Relaxed structures: BaMgF4

Films of BaMgF4 with (010) faces were cut to different thicknesses. Each has the bulk's composition, and bare surfaces. The in-plane lattice was held at the bulk's, and all atoms relaxed.

The (010) surface of BaMgF4 (Cmc21), 7.3 Å film, relaxed in HSE06:
12
Lattice="5.8496 0 0 0 4.1172 0 0 0 18.7474" pbc="T T F"
F 1.393 0 6.613
F 4.333 0 6.919
Ba 5.822 2.059 7.466
Mg 2.74 0 7.999
F 2.689 2.059 8.212
F 1.031 0 9.163
F 3.956 0 9.584
F 5.614 2.059 10.535
Mg 5.665 0 10.748
Ba 2.898 2.059 11.282
F 1.408 0 11.829
F 4.318 0 12.134

The (010) surface of BaMgF4 (Cmc21), 7.3 Å film, relaxed in PBEsol:
12
Lattice="5.8231 0 0 0 4.0906 0 0 0 18.7474" pbc="T T F"
F 1.352 0 6.634
F 4.328 0 6.914
Ba 5.787 2.045 7.525
Mg 2.73 0 7.99
F 2.683 2.045 8.227
F 1.048 0 9.181
F 3.959 0 9.567
F 5.594 2.045 10.521
Mg 5.641 0 10.758
Ba 2.875 2.045 11.222
F 1.416 0 11.833
F 4.264 0 12.114

The (010) surface of BaMgF4 (Cmc21), 7.3 Å film, relaxed in r2SCAN:
12
Lattice="5.8211 0 0 0 4.1236 0 0 0 18.7474" pbc="T T F"
F 1.266 0 6.751
F 4.246 0 6.786
Ba 5.67 2.062 7.575
Mg 2.742 0 7.972
F 2.738 2.062 8.214
F 1.259 0 9.35
F 4.17 0 9.397
F 5.648 2.062 10.533
Mg 5.653 0 10.775
Ba 2.759 2.062 11.172
F 1.335 0 11.962
F 4.176 0 11.996

The (010) surface of BaMgF4 (Cmc21), 14.6 Å film, relaxed in HSE06:
24
Lattice="5.8496 0 0 0 4.1172 0 0 0 26.033" pbc="T T F"
F 1.481 0 6.542
F 4.379 0 7.004
Ba 0.053 2.059 7.356
Mg 2.747 0 8.031
F 2.672 2.059 8.172
F 0.948 0 9.056
F 3.818 0 9.713
F 5.566 2.059 10.487
Mg 5.628 0 10.617
Ba 2.917 2.059 11.527
F 1.323 0 11.799
F 4.484 0 12.215
F 1.559 2.059 13.818
F 4.248 2.059 14.234
Ba 5.841 0 14.506
Mg 2.703 2.059 15.416
F 2.641 0 15.546
F 0.894 2.059 16.32
F 3.873 2.059 16.977
F 5.597 0 17.861
Mg 5.672 2.059 18.002
Ba 2.978 0 18.677
F 1.454 2.059 19.029
F 4.405 2.059 19.491

The (010) surface of BaMgF4 (Cmc21), 14.6 Å film, relaxed in PBEsol:
24
Lattice="5.8231 0 0 0 4.0906 0 0 0 26.033" pbc="T T F"
F 1.461 0 6.588
F 4.381 0 7.059
Ba 0.062 2.045 7.431
Mg 2.738 0 8.072
F 2.663 2.045 8.222
F 0.946 0 9.095
F 3.785 0 9.768
F 5.537 2.045 10.507
Mg 5.601 0 10.656
Ba 2.908 2.045 11.541
F 1.323 0 11.843
F 4.449 0 12.25
F 1.538 2.045 13.783
F 4.235 2.045 14.19
Ba 5.819 0 14.492
Mg 2.689 2.045 15.377
F 2.626 0 15.526
F 0.873 2.045 16.265
F 3.857 2.045 16.938
F 5.575 0 17.811
Mg 5.649 2.045 17.961
Ba 2.974 0 18.602
F 1.469 2.045 18.974
F 4.372 2.045 19.445

The (010) surface of BaMgF4 (Cmc21), 14.6 Å film, relaxed in r2SCAN:
24
Lattice="5.8211 0 0 0 4.1236 0 0 0 26.033" pbc="T T F"
F 1.425 0 6.656
F 4.341 0 7.031
Ba 0.006 2.062 7.505
Mg 2.735 0 8.084
F 2.69 2.062 8.257
F 1.014 0 9.186
F 3.867 0 9.718
F 5.576 2.062 10.539
Mg 5.61 0 10.698
Ba 2.866 2.062 11.506
F 1.296 0 11.909
F 4.413 0 12.235
F 1.502 2.062 13.798
F 4.206 2.062 14.124
Ba 5.777 0 14.527
Mg 2.7 2.062 15.335
F 2.666 0 15.494
F 0.957 2.062 16.315
F 3.924 2.062 16.847
F 5.601 0 17.776
Mg 5.646 2.062 17.949
Ba 2.917 0 18.528
F 1.43 2.062 19.002
F 4.336 2.062 19.377

The (010) surface of BaMgF4 (Cmc21), 21.9 Å film, relaxed in HSE06:
36
Lattice="5.8496 0 0 0 4.1172 0 0 0 33.3185" pbc="T T F"
F 1.479 0 6.505
F 4.378 0 6.968
Ba 0.052 2.059 7.318
Mg 2.746 0 7.994
F 2.67 2.059 8.134
F 0.945 0 9.019
F 3.816 0 9.677
F 5.563 2.059 10.454
Mg 5.625 0 10.58
Ba 2.918 2.059 11.495
F 1.319 0 11.762
F 4.481 0 12.181
F 1.614 2.059 13.782
F 4.295 2.059 14.281
Ba 0.039 0 14.45
Mg 2.722 2.059 15.426
F 2.64 0 15.501
F 0.871 2.059 16.259
F 3.796 2.059 17.06
F 5.565 0 17.817
Mg 5.647 2.059 17.893
Ba 2.964 0 18.869
F 1.37 2.059 19.038
F 4.539 2.059 19.536
F 1.557 0 21.138
F 4.244 0 21.557
Ba 5.843 2.059 21.824
Mg 2.7 0 22.739
F 2.638 2.059 22.865
F 0.892 0 23.642
F 3.87 0 24.299
F 5.594 2.059 25.184
Mg 5.671 0 25.324
Ba 2.977 2.059 26
F 1.453 0 26.35
F 4.404 0 26.813

The (010) surface of BaMgF4 (Cmc21), 21.9 Å film, relaxed in PBEsol:
36
Lattice="5.8231 0 0 0 4.0906 0 0 0 33.3185" pbc="T T F"
F 1.455 0 6.586
F 4.374 0 7.056
Ba 0.056 2.045 7.429
Mg 2.732 0 8.07
F 2.657 2.045 8.221
F 0.939 0 9.093
F 3.781 0 9.766
F 5.533 2.045 10.509
Mg 5.595 0 10.654
Ba 2.909 2.045 11.542
F 1.318 0 11.84
F 4.446 0 12.253
F 1.604 2.045 13.787
F 4.293 2.045 14.281
Ba 0.053 0 14.471
Mg 2.717 2.045 15.429
F 2.634 0 15.513
F 0.86 2.045 16.243
F 3.771 2.045 17.075
F 5.546 0 17.806
Mg 5.629 2.045 17.89
Ba 2.964 0 18.847
F 1.382 2.045 19.037
F 4.516 2.045 19.532
F 1.534 0 21.066
F 4.229 0 21.478
Ba 5.821 2.045 21.777
Mg 2.684 0 22.664
F 2.622 2.045 22.809
F 0.87 0 23.553
F 3.85 0 24.225
F 5.568 2.045 25.098
Mg 5.643 0 25.248
Ba 2.967 2.045 25.89
F 1.463 0 26.262
F 4.366 0 26.733

The (010) surface of BaMgF4 (Cmc21), 21.9 Å film, relaxed in r2SCAN:
36
Lattice="5.8211 0 0 0 4.1236 0 0 0 33.3185" pbc="T T F"
F 1.43 0 6.674
F 4.343 0 7.057
Ba 0.01 2.062 7.521
Mg 2.735 0 8.108
F 2.69 2.062 8.279
F 1.008 0 9.202
F 3.863 0 9.745
F 5.575 2.062 10.564
Mg 5.609 0 10.717
Ba 2.874 2.062 11.539
F 1.297 0 11.925
F 4.418 0 12.262
F 1.56 2.062 13.823
F 4.249 2.062 14.241
Ba 0.004 0 14.53
Mg 2.709 2.062 15.413
F 2.657 0 15.521
F 0.908 2.062 16.306
F 3.819 2.062 17.013
F 5.567 0 17.797
Mg 5.619 2.062 17.905
Ba 2.915 0 18.789
F 1.338 2.062 19.078
F 4.47 2.062 19.496
F 1.508 0 21.056
F 4.207 0 21.394
Ba 5.785 2.062 21.78
Mg 2.699 0 22.602
F 2.664 2.062 22.754
F 0.952 0 23.573
F 3.919 0 24.117
F 5.6 2.062 25.039
Mg 5.646 0 25.211
Ba 2.921 2.062 25.797
F 1.432 0 26.261
F 4.341 0 26.645
